VNi (Pmma)

VNi was derived from VRu (Pm-3m) by replacing Ru by Ni, then relaxing it anew from a structure of space group Pmma.

We optimised the atoms and lattice with plane-wave r2SCAN in our DFT code, keeping the symmetry. We then ran the hybrid HSE06 (our DFT code) on the result. For comparison we relaxed it with PBEsol (our DFT code) and the machine-learned potential SevenNet-0.

Computing times, on virtual CPUs of a shared AMD EPYC server
Method | k-points | One run
r2SCAN (our DFT code) | 3×11×8 | 64 s on 1 CPU
r2SCAN (VASP) | 3×11×8 | not given
PBEsol (our DFT code) | 3×11×8 | 42 s on 1 CPU
MS-B86bl (VASP) | 3×11×8 | not given
r2SCAN+rVV10 (our DFT code) | 3×11×8 | 44 s on 1 CPU
HSE06 (our DFT code) | 3×10×8 | 45 s on 8 CPUs
SevenNet-0 | n/a | under 1 s on 1 CPU
One run is the wall time to compute the 12-atom cell from scratch, at fixed geometry with those k-points, plus any analysis of its bands, orbitals and charges, which differs between methods.

An atom moved by 0.9 Å as the cell relaxed, so its bonds may not be those that it was built with. The properties listed below are for a state with no moment on Ni. HSE06 tends to make a metal's bands too wide and its moments too large, so a GGA is often nearer to measurement. The density of states is a broadened average over interpolated bands, and can be 20% or more from the value at the Fermi level itself.

Orthorhombic, Pmma (No. 51), with a = 12.422 Å, b = 2.502 Å, c = 4.474 Å
V 2e (3/4, 0, 0.011), 4i (0.0828, 0, 0.651)
Ni 2f (1/4, 1/2, 0.481), 4j (0.0831, 1/2, 0.153)

At 0 K, PBEsol finds no imaginary vibration at the zone centre.

Property | Method and value
Formation energy (eV/atom) | r2SCAN gives −0.179, PBEsol gives −0.207, SevenNet-0 gives −0.180
Volume per atom (Å³) | r2SCAN gives 11.59, PBEsol gives 11.43, SevenNet-0 gives 11.86
Bulk modulus (GPa) | PBEsol gives 228, SevenNet-0 gives 172
Density of states within 0.4 eV of E_F (states/eV per atom) | r2SCAN gives 0.92, HSE06 gives 0.59, PBEsol gives 0.98
Shear modulus (GPa) | PBEsol gives 94, SevenNet-0 gives 39
Debye temperature from elasticity (K) | PBEsol gives 509, SevenNet-0 gives 333
Highest phonon at Γ (cm⁻¹) | PBEsol gives 308, SevenNet-0 gives 240

It has no band gap in r2SCAN, and the states at the Fermi level are mainly V d and Ni d. It has none in HSE06 either. The force field MEAM disagrees on the highest TO phonon at Γ, giving 392 cm⁻¹.